Computed properties of Sc2CrAu9 (P4/mmm)

This crystal was derived from Sc2CrPt9 (P4/mmm) by replacing Pt by Au.

r2SCAN: meta-GGA DFT (VASP), gave the structure
PBEsol: plane-wave DFT (VASP), relaxed for itself
PET-OMat-S: machine-learned potential, relaxed for itself

Computing times, on virtual CPUs of a shared Intel Xeon server
Method | k-points | One run
r2SCAN (VASP) | 8×8×3 | not given
r2SCAN (GPAW) | 8×8×3 | 6 min on 8 CPUs
PBEsol (VASP) | 8×8×3 | not given
LAK (VASP) | 8×8×3 | not given
PET-OMat-S | n/a | under 1 s on 1 CPU
PBEsol+DMFT (w2dynamics) | 8×8×4 | not given
One run is the wall time to compute the 12-atom cell from scratch, at fixed geometry with those k-points, plus any analysis of its bands, orbitals and charges, which differs between methods. DMFT's k-points and times are for primitive cells, which can have fewer atoms, and one run covers its bands and all the iterations of its loop.

The spins were started parallel, and another order may lie lower.

The crystal is tetragonal (P4/mmm). Its primitive cell in JSON:
{"lattice_angstrom": [[4.1711, 0.0, 0.0], [0.0, 4.1711, 0.0], [0.0, 0.0, 12.3631]], "species": ["Sc", "Sc", "Cr", "Au", "Au", "Au", "Au", "Au", "Au", "Au", "Au", "Au"], "fractional": [[0.0, 0.0, 0.3288], [0.0, 0.0, 0.6712], [0.0, 0.0, 0.0], [0.5, 0.5, 0.0], [0.0, 0.5, 0.5], [0.5, 0.0, 0.5], [0.5, 0.5, 0.3318], [0.5, 0.5, 0.6682], [0.0, 0.5, 0.1642], [0.0, 0.5, 0.8358], [0.5, 0.0, 0.1642], [0.5, 0.0, 0.8358]]}

At 0 K, PET-OMat-S finds no imaginary vibration in a supercell of 48 atoms.

Property | Method and value
Formation energy (eV/atom) | r2SCAN gives −0.368, PBEsol gives −0.298, PET-OMat-S gives −0.322
Spin moment per atom (μB) | r2SCAN gives 0.39, PBEsol gives 0.38
Volume per atom (Å³) | r2SCAN gives 17.92, PBEsol gives 17.33, PET-OMat-S gives 18.21
Bulk modulus (GPa) | PET-OMat-S gives 124

It has no band gap in r2SCAN, and the states at the Fermi level are mainly Au d and Sc d. Dynamical mean-field theory (PBEsol+DMFT in w2dynamics; U = 4.5 eV and J = 0.7 eV on Cr d) describes the paramagnet at 600 K. Such results depend on U and J. The paramagnet is a metal whose carriers scatter off the localised d electrons of Cr, so no mass enhancement is given. It has unscreened d moments of up to 4.6 μB.